Computed properties of Ni2PtPd (I4/mmm)

This crystal was derived from Fe2PtPd (I4/mmm; itself made from FePd by substitution) by replacing Fe by Ni.

The geometry is from PBE (VASP, 450 eV cutoff) under symmetry constraints. Single-point runs followed with r2SCAN+rVV10 (VASP). Values from the machine-learned potential PET-OMat-S follow a separate relaxation.

Computing times, on virtual CPUs of a shared server
Method | k-points | One run
PBE (VASP) | 13×13×13 | 2.6 min on 1 CPU
r2SCAN+rVV10 (VASP) | 13×13×13 | 8.5 min on 8 CPUs
PET-OMat-S | n/a | under 1 s on 1 CPU
One run is the wall time to compute the 4-atom cell from scratch, at fixed geometry with those k-points, plus any analysis of its bands, orbitals and charges, which differs between methods.

The plasma energy is the unscreened one, from the bands' slopes on the Fermi surface, which was sampled on a fine grid of its own, and not on the k-mesh. It is not the plasmon's energy, which is shifted by transitions between bands. Among metals that have been measured, Drude fits to optical data mostly come within 10% of such values for simple and noble metals. They are up to about 40% lower for transition metals and their compounds, and lower still for strongly correlated ones. The mean over directions is a root mean square. Spin-orbit coupling can matter with Pt: in tests on metals with 5d elements, it lowered the plasma energy by 5% typically and 17% at most. Bulk Ni2PtPd was computed with parallel spins. At its relaxed geometry under PBE, the lower of two antiparallel starts ends about 45 meV per magnetic atom higher, and no other order was tried.

Method | Formation energy (eV/atom) | Spin moment per atom (μB) | Volume per atom (Å³) | Drude plasma energy (mean over directions), in eV
PBE | −0.042 | 0.54 | 13.30 | 5.98
PET-OMat-S | −0.044 | n/a | 13.24 | n/a
r2SCAN+rVV10 | n/a | 0.62 | n/a | n/a

It has no band gap in PBE, and the states at the Fermi level are mainly Ni d.

At 0 K, PET-OMat-S finds no imaginary vibration in a supercell of 32 atoms.

The crystal is tetragonal, I4/mmm (No. 139), with a = 3.838 Å, c = 7.222 Å. Its sites are Ni 4d (0, 1/2, 1/4); Pd 2b (0, 0, 1/2); Pt 2a (0, 0, 0).